Relaxed structures: Sr6Hf6HO17

A second H atom was put on O sites at different distances from the first, in H-doped SrHfO3. All runs used one cell of 30 atoms, in which the atoms and the lattice relaxed.

Sr6Hf6HO17 (I422), spin-polarized, relaxed in r2SCAN:
{"group": "I422", "cell": {"a": 5.76, "c": 24.777}, "sites": [["H", "2b", 0, 0, 0.5], ["Hf", "4e", 0, 0, 0.0829], ["Hf", "4e", 0, 0, 0.2497], ["Hf", "4e", 0, 0, 0.4157], ["O", "2a", 0, 0, 0], ["O", "4e", 0, 0, 0.1665], ["O", "4e", 0, 0, 0.334], ["O", "8j", 0.1972, 0.3028, 0.25], ["O", "16k", 0.1978, 0.3009, 0.5822], ["Sr", "4c", 0, 0.5, 0], ["Sr", "8f", 0, 0.5, 0.1666]]}

Sr6Hf6HO17 (I422), spin-polarized, relaxed in PBEsol:
{"group": "I422", "cell": {"a": 5.729, "c": 24.727}, "sites": [["H", "2b", 0, 0, 0.5], ["Hf", "4e", 0, 0, 0.0828], ["Hf", "4e", 0, 0, 0.2496], ["Hf", "4e", 0, 0, 0.4154], ["O", "2a", 0, 0, 0], ["O", "4e", 0, 0, 0.1665], ["O", "4e", 0, 0, 0.3339], ["O", "8j", 0.1938, 0.3062, 0.25], ["O", "16k", 0.1944, 0.3039, 0.5821], ["Sr", "4c", 0, 0.5, 0], ["Sr", "8f", 0, 0.5, 0.1667]]}

Sr6Hf6HO17 (I422), spin-polarized, relaxed in r2SCAN+rVV10:
{"group": "I422", "cell": {"a": 5.741, "c": 24.723}, "sites": [["H", "2b", 0, 0, 0.5], ["Hf", "4e", 0, 0, 0.0829], ["Hf", "4e", 0, 0, 0.2498], ["Hf", "4e", 0, 0, 0.4159], ["O", "2a", 0, 0, 0], ["O", "4e", 0, 0, 0.1666], ["O", "4e", 0, 0, 0.3341], ["O", "8j", 0.1961, 0.3039, 0.25], ["O", "16k", 0.1967, 0.302, 0.5822], ["Sr", "4c", 0, 0.5, 0], ["Sr", "8f", 0, 0.5, 0.1666]]}

Sr3Hf3HO8 (P1), close pair, relaxed in r2SCAN:
30
Lattice="0.0096 5.7922 0.0181 5.7845 0.0095 -0.0093 2.9177 2.8631 -12.2054" pbc="T T T"
O 6.982 7.432 -12.176
Hf 2.906 2.843 -12.1
O 7.519 4.536 -12.112
O 4.108 6.938 -12.081
Sr 5.818 2.806 -10.287
Sr 2.815 5.787 -10.17
H 3.504 3.5 -10.128
O 5.803 5.706 -10.145
Hf 2.914 2.883 -8.268
O 7.002 4.085 -8.193
H 7.522 6.936 -8.164
O 4.617 7.497 -8.246
Hf 5.695 5.705 -8.12
O 4.072 4.621 -7.862
O 2.712 2.639 -6.16
Sr 5.818 2.821 -6.117
O 5.989 6.018 -6.11
Sr 2.837 5.788 -6.006
O 4.573 4.081 -4.307
O 4.053 1.144 -4.067
Hf 2.875 2.856 -4.11
O 1.691 4.569 -4.086
Hf 5.778 5.775 -4.027
O 1.156 1.689 -3.859
O 3.048 3 -2.056
Sr 5.731 2.925 -1.977
O 5.661 5.589 -1.984
Sr 2.914 5.723 -2.03
O 1.71 1.17 -0.205
Hf 2.875 2.872 -0.008

Sr3Hf3HO8 (P1), close pair, relaxed in PBEsol:
30
Lattice="0.006 5.7655 0.0164 5.7548 0.0059 -0.0153 2.9137 2.8514 -12.1654" pbc="T T T"
Hf 2.908 2.836 -12.058
O 7.522 4.542 -12.101
O 6.948 7.419 -12.13
O 4.088 6.893 -12.019
Sr 5.786 2.78 -10.256
H 3.479 3.473 -10.114
O 5.819 5.675 -10.114
Sr 2.795 5.763 -10.128
Hf 2.899 2.875 -8.229
O 4.592 7.467 -8.238
O 6.938 4.034 -8.149
Hf 5.666 5.676 -8.098
H 7.495 6.881 -8.147
O 4.018 4.617 -7.86
O 2.704 2.607 -6.147
Sr 5.803 2.798 -6.096
O 5.954 6.011 -6.096
Sr 2.822 5.771 -5.989
O 4.564 4.051 -4.313
Hf 2.865 2.845 -4.097
O 1.699 4.564 -4.094
O 4.017 1.122 -4.042
Hf 5.75 5.748 -4.018
O 1.133 1.705 -3.842
O 3.038 3.014 -2.054
Sr 5.702 2.919 -1.97
O 5.646 5.539 -1.983
Sr 2.905 5.685 -2.025
O 1.732 1.145 -0.213
Hf 2.864 2.856 -0.01

Sr3Hf3HO8 (P1), close pair, relaxed in r2SCAN+rVV10:
30
Lattice="0.0054 5.7732 0.0215 5.7661 0.0053 -0.0106 2.9093 2.8443 -12.1725" pbc="T T T"
Hf 2.895 2.823 -12.062
O 7.494 4.51 -12.066
O 4.084 6.897 -12.058
O 6.949 7.401 -12.139
Sr 5.8 2.793 -10.26
H 3.502 3.483 -10.099
O 5.767 5.678 -10.118
Sr 2.813 5.757 -10.134
Hf 2.905 2.864 -8.249
O 6.98 4.06 -8.181
O 4.607 7.469 -8.215
Hf 5.68 5.68 -8.096
H 7.502 6.895 -8.144
O 4.058 4.596 -7.835
O 2.693 2.627 -6.147
Sr 5.797 2.807 -6.102
O 5.978 5.989 -6.091
Sr 2.827 5.76 -5.989
O 4.558 4.061 -4.301
O 4.037 1.133 -4.067
Hf 2.865 2.842 -4.1
O 1.687 4.554 -4.063
Hf 5.756 5.75 -4.013
O 1.148 1.686 -3.843
O 3.052 2.977 -2.051
Sr 5.71 2.906 -1.969
O 5.627 5.571 -1.975
Sr 2.902 5.705 -2.023
O 1.703 1.16 -0.208
Hf 2.862 2.86 -0.007

Sr3Hf3HO8 (I4/mcm), middle pair, spin-polarized, relaxed in r2SCAN:
{"group": "I4/mcm", "cell": {"a": 5.794, "c": 24.389}, "sites": [["H", "4a", 0, 0, 0.25], ["Hf", "4c", 0, 0, 0], ["Hf", "8f", 0, 0, 0.1686], ["O", "8f", 0, 0, 0.0847], ["O", "8h", 0.1978, 0.3022, 0.5], ["O", "16l", 0.2099, 0.2901, 0.1712], ["Sr", "4b", 0, 0.5, 0.25], ["Sr", "8g", 0, 0.5, 0.0842]]}

Sr3Hf3HO8 (I4/mcm), middle pair, spin-polarized, relaxed in PBEsol:
{"group": "I4/mcm", "cell": {"a": 5.763, "c": 24.335}, "sites": [["H", "4a", 0, 0, 0.25], ["Hf", "4c", 0, 0, 0], ["Hf", "8f", 0, 0, 0.1684], ["O", "8f", 0, 0, 0.0847], ["O", "8h", 0.1946, 0.3054, 0.5], ["O", "16l", 0.2063, 0.2937, 0.1711], ["Sr", "4b", 0, 0.5, 0.25], ["Sr", "8g", 0, 0.5, 0.0841]]}

Sr3Hf3HO8 (I4/mcm), middle pair, spin-polarized, relaxed in r2SCAN+rVV10:
{"group": "I4/mcm", "cell": {"a": 5.775, "c": 24.323}, "sites": [["H", "4a", 0, 0, 0.25], ["Hf", "4c", 0, 0, 0], ["Hf", "8f", 0, 0, 0.1687], ["O", "8f", 0, 0, 0.0848], ["O", "8h", 0.1967, 0.3033, 0.5], ["O", "16l", 0.2089, 0.2911, 0.1711], ["Sr", "4b", 0, 0.5, 0.25], ["Sr", "8g", 0, 0.5, 0.0843]]}

Sr3Hf3HO8 (I4), far pair, spin-polarized, relaxed in r2SCAN:
{"group": "I4", "cell": {"a": 5.776, "c": 24.61}, "sites": [["H", "2a", 0, 0, 0.2509], ["H", "2a", 0, 0, 0.9174], ["Hf", "2a", 0, 0, 0.0044], ["Hf", "2a", 0, 0, 0.1714], ["Hf", "2a", 0, 0, 0.3312], ["Hf", "2a", 0, 0, 0.4977], ["Hf", "2a", 0, 0, 0.6655], ["Hf", "2a", 0, 0, 0.831], ["O", "2a", 0, 0, 0.0847], ["O", "2a", 0, 0, 0.4152], ["O", "2a", 0, 0, 0.5815], ["O", "2a", 0, 0, 0.7501], ["O", "8c", 0.1964, 0.3014, 0.666], ["O", "8c", 0.1995, 0.2955, 0.9973], ["O", "8c", 0.1995, 0.7055, 0.8362], ["Sr", "4b", 0, 0.5, 0.0853], ["Sr", "4b", 0, 0.5, 0.25], ["Sr", "4b", 0, 0.5, 0.4154]]}

Sr3Hf3HO8 (I4), far pair, spin-polarized, relaxed in PBEsol:
{"group": "I4", "cell": {"a": 5.745, "c": 24.553}, "sites": [["H", "2a", 0, 0, 0.2506], ["H", "2a", 0, 0, 0.9175], ["Hf", "2a", 0, 0, 0.004], ["Hf", "2a", 0, 0, 0.1702], ["Hf", "2a", 0, 0, 0.3317], ["Hf", "2a", 0, 0, 0.498], ["Hf", "2a", 0, 0, 0.6658], ["Hf", "2a", 0, 0, 0.8314], ["O", "2a", 0, 0, 0.0847], ["O", "2a", 0, 0, 0.4152], ["O", "2a", 0, 0, 0.5817], ["O", "2a", 0, 0, 0.7502], ["O", "8c", 0.1939, 0.305, 0.6663], ["O", "8c", 0.1958, 0.2996, 0.9975], ["O", "8c", 0.1965, 0.7011, 0.8356], ["Sr", "4b", 0, 0.5, 0.0849], ["Sr", "4b", 0, 0.5, 0.2503], ["Sr", "4b", 0, 0.5, 0.4154]]}

Sr3Hf3HO8 (I4), far pair, spin-polarized, relaxed in r2SCAN+rVV10:
{"group": "I4", "cell": {"a": 5.758, "c": 24.544}, "sites": [["H", "2a", 0, 0, 0.2508], ["H", "2a", 0, 0, 0.9175], ["Hf", "2a", 0, 0, 0.0044], ["Hf", "2a", 0, 0, 0.1714], ["Hf", "2a", 0, 0, 0.331], ["Hf", "2a", 0, 0, 0.4977], ["Hf", "2a", 0, 0, 0.6655], ["Hf", "2a", 0, 0, 0.8312], ["O", "2a", 0, 0, 0.0848], ["O", "2a", 0, 0, 0.4151], ["O", "2a", 0, 0, 0.5815], ["O", "2a", 0, 0, 0.7501], ["O", "8c", 0.1956, 0.3024, 0.666], ["O", "8c", 0.1984, 0.2966, 0.9973], ["O", "8c", 0.1988, 0.7046, 0.8362], ["Sr", "4b", 0, 0.5, 0.0851], ["Sr", "4b", 0, 0.5, 0.2501], ["Sr", "4b", 0, 0.5, 0.4154]]}
